Crystal record: CrMnAs2 (Pmn21)

The starting structure is a calculated one, made by putting other elements into a structure from the Materials Project or the Crystallography Open Database and relaxing it with the learned potential PET-OMat.

How was it computed?
The geometry is from PBEsol (our DFT code, 420 eV cutoff) under symmetry constraints. Single-point runs followed with r2SCAN (VASP). Values from the machine-learned potential MACE-MPA-0 follow a separate relaxation.

Computing times, on virtual CPUs of a shared AMD EPYC server
Method | k-points | One run
PBEsol (our DFT code) | 11×7×6 | 2.2 min on 1 CPU
r2SCAN (VASP) | 11×7×6 | not given
HSEsol (our DFT code) | 9×6×5 | 98 s on 12 CPUs
HSE06 (our DFT code) | 9×6×5 | 1.7 min on 12 CPUs
MACE-MPA-0 | n/a | under 1 s on 1 CPU
PBEsol+DMFT (w2dynamics) | 10×6×6 | not given
One run is the wall time to compute the 8-atom cell from scratch, at fixed geometry with those k-points, plus any analysis of its bands, orbitals and charges, which differs between methods. DMFT's k-points and times are for primitive cells, which can have fewer atoms, and one run covers its bands and all the iterations of its loop.

The formation energy's elemental references include antiferromagnetic fcc Mn. Bulk CrMnAs2 was computed with parallel spins. At its relaxed geometry under PBEsol, one antiparallel start ends about 60 meV per magnetic atom higher, and no other order was tried.

Where are the atoms?
The crystal is orthorhombic (Pmn21). Its primitive cell in POSCAR format:
CrMnAs2
1.0
0 0 3.2436
-5.5622 0 0
0 -6.1103 0
Cr Mn As
2 2 4
Direct
0 0.2456 0.9938
0.5 0.7544 0.4938
0 0.7472 0.1064
0.5 0.2528 0.6064
0 0.0564 0.3708
0.5 0.9436 0.8708
0 0.5513 0.7267
0.5 0.4487 0.2267

What does the calculation predict?
Property | Method and value
Formation energy (eV/atom) | PBEsol gives −0.266, MACE-MPA-0 gives −0.248
Spin moment per atom (μB) | PBEsol gives 0.75, r2SCAN gives 1.04
Volume per atom (Å³) | PBEsol gives 13.78, MACE-MPA-0 gives 15.12
Bulk modulus (GPa) | PBEsol gives 155, MACE-MPA-0 gives 63

It has no band gap in PBEsol, and the states at the Fermi level are mainly Cr d and Mn d. r2SCAN-L in the program VASP has no result, as it failed a test of convergence. Dynamical mean-field theory (PBEsol+DMFT in w2dynamics; U = 4.5 eV and J = 0.7 eV on Cr d; U = 6 eV and J = 0.76 eV on Mn d; a static U of 2 eV on As p) describes the paramagnet at 600 K. Such results depend on U and J, and some true Mott insulators stay metals. The paramagnet is a bad metal, in which d electrons of Mn scatter too strongly to form quasiparticles, so it has no mass enhancement. It has unscreened d moments of up to 1.7 μB.

What is known of its stability?
At 0 K, PBEsol finds no imaginary vibration at the zone centre. The hybrid HSEsol in our DFT code and the hybrid HSE06 in our DFT code relax the crystal into a higher symmetry, or very nearly so.